Relaxed structures: HfMoS4

Biaxial strain was applied to HfMoS4 in the (001) plane. Positive strain is tensile. Indices refer to the conventional cell of the ordered crystal (Pm). On the hexagonal axes of the simpler crystal in which Mo and Hf aren't told apart, (001) is of the type {0001}. The atoms and the rest of the lattice relaxed, so that the only stress is the imposed one.

HfMoS4 (Pm), -2% biaxial strain in the (001) plane, relaxed in PBE+D3(BJ) (GPAW):
{"group": "Pm", "cell": {"a": 5.716, "b": 3.235, "c": 6.204, "beta": 107.54}, "sites": [["Hf", "1b", 0.5065, 0.5, 0.0015], ["Mo", "1a", 0.9993, 0, 0.0004], ["S", "1a", 0.5881, 0, 0.7268], ["S", "1a", 0.7685, 0, 0.2737], ["S", "1b", 0.067, 0.5, 0.7386], ["S", "1b", 0.2385, 0.5, 0.263]]}

HfMoS4 (Pm), -1% biaxial strain in the (001) plane, relaxed in PBE+D3(BJ) (GPAW):
{"group": "Pm", "cell": {"a": 5.774, "b": 3.268, "c": 6.178, "beta": 107.75}, "sites": [["Hf", "1b", 0.5055, 0.5, 0.0013], ["Mo", "1a", 0, 0, 0.0006], ["S", "1a", 0.5896, 0, 0.7281], ["S", "1a", 0.7684, 0, 0.2722], ["S", "1b", 0.0666, 0.5, 0.7387], ["S", "1b", 0.2379, 0.5, 0.263]]}

HfMoS4 (Pm), +1% biaxial strain in the (001) plane, relaxed in PBE+D3(BJ) (GPAW):
{"group": "Pm", "cell": {"a": 5.891, "b": 3.334, "c": 6.132, "beta": 108.25}, "sites": [["Hf", "1b", 0.5044, 0.5, 0.0008], ["Mo", "1a", 0.0007, 0, 0.0011], ["S", "1a", 0.5916, 0, 0.73], ["S", "1a", 0.7687, 0, 0.27], ["S", "1b", 0.0656, 0.5, 0.7393], ["S", "1b", 0.237, 0.5, 0.2628]]}

HfMoS4 (Pm), +2% biaxial strain in the (001) plane, relaxed in PBE+D3(BJ) (GPAW):
{"group": "Pm", "cell": {"a": 5.949, "b": 3.367, "c": 6.109, "beta": 108.52}, "sites": [["Hf", "1b", 0.5039, 0.5, 0.0005], ["Mo", "1a", 0.001, 0, 0.0014], ["S", "1a", 0.5924, 0, 0.7307], ["S", "1a", 0.769, 0, 0.2689], ["S", "1b", 0.0651, 0.5, 0.7397], ["S", "1b", 0.2367, 0.5, 0.2628]]}

HfMoS4 (Pm), +2% biaxial strain in the (001) plane, other dimensions held, relaxed in PBE+D3(BJ) (GPAW):
{"group": "Pm", "cell": {"a": 5.949, "b": 3.367, "c": 6.166, "beta": 108.32}, "sites": [["Hf", "1b", 0.5041, 0.5, 0.0007], ["Mo", "1a", 0.0009, 0, 0.0011], ["S", "1a", 0.5932, 0, 0.7332], ["S", "1a", 0.7681, 0, 0.2668], ["S", "1b", 0.066, 0.5, 0.7419], ["S", "1b", 0.2357, 0.5, 0.2603]]}
